Relaxed structures: BaMg2Sb2

In BaMg2Sb2, every Mg atom was replaced by Ca or Sn. Each began in the structure of BaMg2Sb2, and the atoms and the lattice relaxed within its symmetry.

BaMg2Sb2 (P-3m1), relaxed in PBEsol+D3(BJ) (GPAW):
{"group": "P-3m1", "cell": {"a": 4.687, "c": 7.938}, "sites": [["Ba", "1a", 0, 0, 0], ["Mg", "2d", "1/3", "2/3", 0.6247], ["Sb", "2d", "1/3", "2/3", 0.2644]]}

BaMg2Sb2 (P-3m1), relaxed in LDA (SIESTA):
{"group": "P-3m1", "cell": {"a": 4.732, "c": 7.968}, "sites": [["Ba", "1a", 0, 0, 0], ["Mg", "2d", "1/3", "2/3", 0.6254], ["Sb", "2d", "1/3", "2/3", 0.2631]]}

BaCa2Sb2 (P-3m1), relaxed in PBEsol (VASP):
{"group": "P-3m1", "cell": {"a": 5.145, "c": 8.207}, "sites": [["Ba", "1a", 0, 0, 0], ["Ca", "2d", "1/3", "2/3", 0.6384], ["Sb", "2d", "1/3", "2/3", 0.2474]]}

BaCa2Sb2 (P-3m1), relaxed in PBEsol+D3(BJ) (GPAW):
{"group": "P-3m1", "cell": {"a": 5.083, "c": 8.017}, "sites": [["Ba", "1a", 0, 0, 0], ["Ca", "2d", "1/3", "2/3", 0.6394], ["Sb", "2d", "1/3", "2/3", 0.2454]]}

BaSn2Sb2 (P-3m1), unstable to distortion according to a learned potential, relaxed in LDA (SIESTA):
{"group": "P-3m1", "cell": {"a": 5.35, "c": 6.747}, "sites": [["Ba", "1a", 0, 0, 0], ["Sb", "2d", "1/3", "2/3", 0.2589], ["Sn", "2d", "1/3", "2/3", 0.6917]]}
